Cubic La2SbSe from first principles

This crystal was built from La2SbSe (R-3m) by rearranging the Se and Sb atoms into a pattern of space group Fd-3m.

Structure relaxed by PBEsol in the program VASP. Also run on that structure: the hybrid HSE06 (VASP). Relaxed separately: the machine-learned potential PET-OMat-S.

Computing times, on virtual CPUs of a shared Intel Xeon server
Method | k-points | One run
PBEsol (VASP) | 4×4×4 | 3.7 min on 6 CPUs
r2SCAN (VASP) | 4×4×4 | 3 min on 16 CPUs
mTASK (VASP) | 4×4×4 | 8.5 min on 4 CPUs
HSE06 (VASP) | 4×4×4 | 14 min on 16 CPUs
PET-OMat-S | n/a | under 1 s on 1 CPU
One run is the wall time to compute the 16-atom cell from scratch, at fixed geometry with those k-points, plus any analysis of its bands, orbitals and charges, which differs between methods. HSE06 (VASP) takes its exact exchange from every second k-point along each axis.

HSE06 tends to make a metal's bands too wide and its moments too large, so a GGA is often nearer to measurement. The density of states is a broadened average over interpolated bands, and can be 20% or more from the value at the Fermi level itself. The k-mesh alone can make changes of about 3% in the density of states, so its trend here is hardly resolved.

The crystal is cubic (Fd-3m). Its primitive cell in extended XYZ format, in Å:
16
Lattice="4.4596 2.5394 -7.1822 -4.3675 2.5571 -7.2323 -0.0307 5.0963 7.2074" pbc="T T T"
Se -2.184 1.279 -3.616
Se -0.015 2.548 3.604
Se 0.031 5.096 -3.604
Se -2.199 3.827 -0.012
Sb 2.23 1.27 -3.591
Sb 0 0 0
Sb 2.214 3.818 0.013
Sb 0.046 2.548 -7.207
La -0.056 2.59 -1.832
La -2.184 6.292 -1.844
La 2.23 6.366 -1.877
La 0.133 5.138 -9.038
La -2.169 3.827 -5.33
La -0.072 5.055 1.831
La 0.118 7.603 -5.376
La 2.245 3.901 -5.364

Method | Formation energy (eV/atom) | Volume per atom (Å³) | Bulk modulus (GPa) | Density of states within 0.4 eV of E_F (states/eV per atom)
PBEsol | −1.642 | 30.40 | n/a | 0.45
HSE06 | n/a | n/a | n/a | 0.32
PET-OMat-S | −1.641 | 31.71 | 59 | n/a

It has no band gap in PBEsol, and the states at the Fermi level are mainly La d and La f. It has none in HSE06 either. PBEsol in the program GPAW has no result, as it didn't converge within the allowed steps.

At 0 K, PET-OMat-S finds no imaginary vibration at the zone centre.